Relaxed structures: AlBN2

Hydrostatic pressure was applied to AlBN2. The atoms and the lattice relaxed at each pressure.

AlBN2 (R3m), relaxed in LDA (ABINIT):
{"group": "R3m", "cell": {"a": 2.82, "c": 13.886}, "sites": [["Al", "3a", 0, 0, 0.0007], ["B", "3a", 0, 0, 0.4957], ["N", "3a", 0, 0, 0.3869], ["N", "3a", 0, 0, 0.8666]]}

AlBN2 (R3m), relaxed in LAK (VASP):
{"group": "R3m", "cell": {"a": 2.865, "c": 14.0}, "sites": [["Al", "3a", 0, 0, 0.9987], ["B", "3a", 0, 0, 0.5048], ["N", "3a", 0, 0, 0.1328], ["N", "3a", 0, 0, 0.6138]]}

AlBN2 (R3m), at 1.5 GPa, relaxed in LDA (ABINIT):
{"group": "R3m", "cell": {"a": 2.814, "c": 13.865}, "sites": [["Al", "3a", 0, 0, 0.0007], ["B", "3a", 0, 0, 0.4958], ["N", "3a", 0, 0, 0.387], ["N", "3a", 0, 0, 0.8666]]}

AlBN2 (R3m), at 1.5 GPa, relaxed in LAK (VASP):
{"group": "R3m", "cell": {"a": 2.859, "c": 13.978}, "sites": [["Al", "3a", 0, 0, 0.9987], ["B", "3a", 0, 0, 0.5047], ["N", "3a", 0, 0, 0.1328], ["N", "3a", 0, 0, 0.6138]]}

AlBN2 (R3m), at 3 GPa, relaxed in LDA (ABINIT):
{"group": "R3m", "cell": {"a": 2.808, "c": 13.845}, "sites": [["Al", "3a", 0, 0, 0.9994], ["B", "3a", 0, 0, 0.5042], ["N", "3a", 0, 0, 0.1334], ["N", "3a", 0, 0, 0.613]]}

AlBN2 (R3m), at 3 GPa, relaxed in LAK (VASP):
{"group": "R3m", "cell": {"a": 2.853, "c": 13.957}, "sites": [["Al", "3a", 0, 0, 0.0012], ["B", "3a", 0, 0, 0.4954], ["N", "3a", 0, 0, 0.3862], ["N", "3a", 0, 0, 0.8672]]}

AlBN2 (R3m), at 6 GPa, relaxed in LDA (ABINIT):
{"group": "R3m", "cell": {"a": 2.797, "c": 13.805}, "sites": [["Al", "3a", 0, 0, 0.0005], ["B", "3a", 0, 0, 0.4959], ["N", "3a", 0, 0, 0.387], ["N", "3a", 0, 0, 0.8666]]}

AlBN2 (R3m), at 6 GPa, relaxed in LAK (VASP):
{"group": "R3m", "cell": {"a": 2.842, "c": 13.916}, "sites": [["Al", "3a", 0, 0, 0.9989], ["B", "3a", 0, 0, 0.5045], ["N", "3a", 0, 0, 0.1329], ["N", "3a", 0, 0, 0.6137]]}
